Au2CdGeSe4 (I-42m)

This crystal was built from Cu2CdGeSe4 (I-42m) by replacing Cu by Au.

How was it computed?
Structure relaxed by PBE in a DFT program. Relaxed separately: the machine-learned potential SevenNet-l3i5+D3(BJ) and r2SCAN.

Computing times, on virtual CPUs of a shared Intel Xeon (Granite Rapids) server
Method | k-points | One run
PBE | 6×6×6 | 2.1 min on 1 CPU
r2SCAN | 6×6×6 | 83 s on 1 CPU
HSE03 | 3×3×3 | 3.3 min on 2 CPUs
SevenNet-l3i5+D3(BJ) | n/a | under 1 s on 1 CPU
One run is the wall time to compute the 8-atom cell from scratch, at fixed geometry with those k-points, plus any analysis of its bands, orbitals and charges, which differs between methods.

A machine-learned potential finds that this structure, once disturbed, distorts and gains at least 64 meV per atom.

What does the calculation predict?
Method | Formation energy (eV/atom) | Volume per atom (Å³) | Highest TO phonon at Γ (cm⁻¹)
PBE | −0.196 | 27.04 | 230
SevenNet-l3i5+D3(BJ) | −0.106 | 26.36 | 216
r2SCAN | n/a | 26.11 | 248

It has no band gap in PBE.

What is known of its stability?
At 0 K, PBE finds a vibration that is very soft or unstable.

Where are the atoms?
The crystal is tetragonal (I-42m). Its primitive cell in extended XYZ format, in Å:
8
Lattice="-3.0079 -3.0079 5.9771 3.0079 3.0079 5.9771 -3.0079 3.0079 -5.9771" pbc="T T T"
Au 0 3.008 2.989
Au -3.008 0 2.989
Ge 0 0 5.977
Se -1.619 1.619 1.476
Se 1.389 1.389 4.501
Se -1.389 -1.389 4.501
Se -1.389 1.389 7.454
Cd 0 0 0

Cd has 4 Se at 2.72 Å; Ge has 4 Se at 2.46 Å; Au has 4 Se at 2.61 Å.